Crystal record: ZrMo2C (Cmmm)

This crystal was modelled from ZrTa2C (Cmmm) by replacing Ta by Mo.

Structure relaxed by r2SCAN in our DFT code. Relaxed separately: PBEsol (our DFT code).

Computing times, on virtual CPUs of a shared AMD EPYC server
Method | k-points | One run
r2SCAN (our DFT code) | 10×10×13 | 45 s on 1 CPU
r2SCAN (VASP) | 10×10×13 | not given
PBEsol (our DFT code) | 10×10×13 | 29 s on 1 CPU
r2SCAN+SOC (our DFT code) | 10×10×13 | 1.7 min on 1 CPU
HSE06 (our DFT code) | 8×8×11 | 35 s on 4 CPUs
HSEsol (our DFT code) | 8×8×11 | 32 s on 4 CPUs
RPA@r2SCAN (VASP) | n/a | not given
PBEsol+DMFT (w2dynamics) | 14×12×12 | not given
One run is the wall time to compute the 4-atom cell from scratch, at fixed geometry with those k-points, plus any analysis of its bands, orbitals and charges, which differs between methods. The RPA's time for a cell covers about twenty starts of its program, on the primitive cell and several k-meshes, which count as one run. DMFT's k-points and times are for primitive cells, which can have fewer atoms, and one run covers its bands and all the iterations of its loop.

A machine-learned potential finds that this structure, once disturbed, distorts and gains at least 20 meV per atom. The formation energy's elemental references include diamond-cubic C. The plasma energy is the unscreened one, from the bands' slopes on the Fermi surface, which was sampled on a fine grid of its own, and not on the k-mesh. It is not the plasmon's energy, which is shifted by transitions between bands. Among metals that have been measured, Drude fits to optical data mostly come within 10% of such values for simple and noble metals. They are up to about 40% lower for transition metals and their compounds, and lower still for strongly correlated ones. The mean over directions is a root mean square. The product ρλ of resistivity and mean free path follows from the Fermi surface alone, which was sampled on a fine grid of its own, and not on the k-mesh. It assumes one mean free path λ for all electrons, and gives neither ρ nor λ by itself. The smaller it is, the less resistivity a thin film's or wire's surfaces add. As a guide to real films it is rough: among metals that have been measured, fits to resistivity against thickness match it for some, and are larger for most, at times tenfold. The mean over directions is a harmonic one.

{"space_group": "Cmmm (No. 65)", "abc_angstrom": [4.651, 8.383, 3.072], "angles": [90, 90, 90], "sites": [["C", "2b", 0, 0.5, 0], ["Zr", "2a", 0, 0, 0], ["Mo", "4j", 0, 0.3272, 0.5]]}

Property | Method and value
Formation energy (eV/atom) | r2SCAN gives −0.245, PBEsol gives −0.234
Volume per atom (Å³) | r2SCAN gives 14.97, PBEsol gives 14.59
Drude plasma energy (mean over directions), in eV | r2SCAN gives 4.58, PBEsol gives 4.90
Resistivity times mean free path, ρλ (mean over directions), in 10⁻¹⁶ Ω m² | r2SCAN gives 10.1, PBEsol gives 8.8

It has no band gap in r2SCAN, and the states at the Fermi level are mainly Mo d and Zr d. It has none in HSE06 or HSEsol either. Dynamical mean-field theory (PBEsol+DMFT in w2dynamics; U = 3.2 eV and J = 0.53 eV on Mo d) describes the paramagnet at 600 K. Such results depend on U and J. The paramagnet is a Fermi liquid. It has a mass enhancement of 1.1 and no large unscreened d moment.

At 0 K, PBEsol finds it unstable against strain. The RPA's numerical error is about 5 meV per atom in a crystal with a clear gap and 15 in one without, or at times three times that, so it doesn't resolve smaller differences. In RPA@r2SCAN (VASP), at the r2SCAN geometry, this crystal's formation energy from the elements is −0.201 eV/atom.